Relaxed structures: Cs2PdCl4

In Cs2PdCl4, every Cs atom was replaced by K or Rb. Each began in the structure of Cs2PdCl4, and the atoms and the lattice relaxed within its symmetry.

K2PdCl4 (P4/mmm), relaxed in PBE (VASP) (doubtful):
{"group": "P4/mmm", "cell": {"a": 7.158, "c": 4.215}, "sites": [["Cl", "4j", 0.2298, 0.2298, 0], ["K", "2e", 0, 0.5, 0.5], ["Pd", "1a", 0, 0, 0]]}

Rb2PdCl4 (P4/mmm), held on the lattice of Cs2PdCl4, relaxed in PBE (VASP):
{"group": "P4/mmm", "cell": {"a": 7.599, "c": 4.751}, "sites": [["Cl", "4j", 0.2173, 0.2173, 0], ["Pd", "1a", 0, 0, 0], ["Rb", "2e", 0, 0.5, 0.5]]}
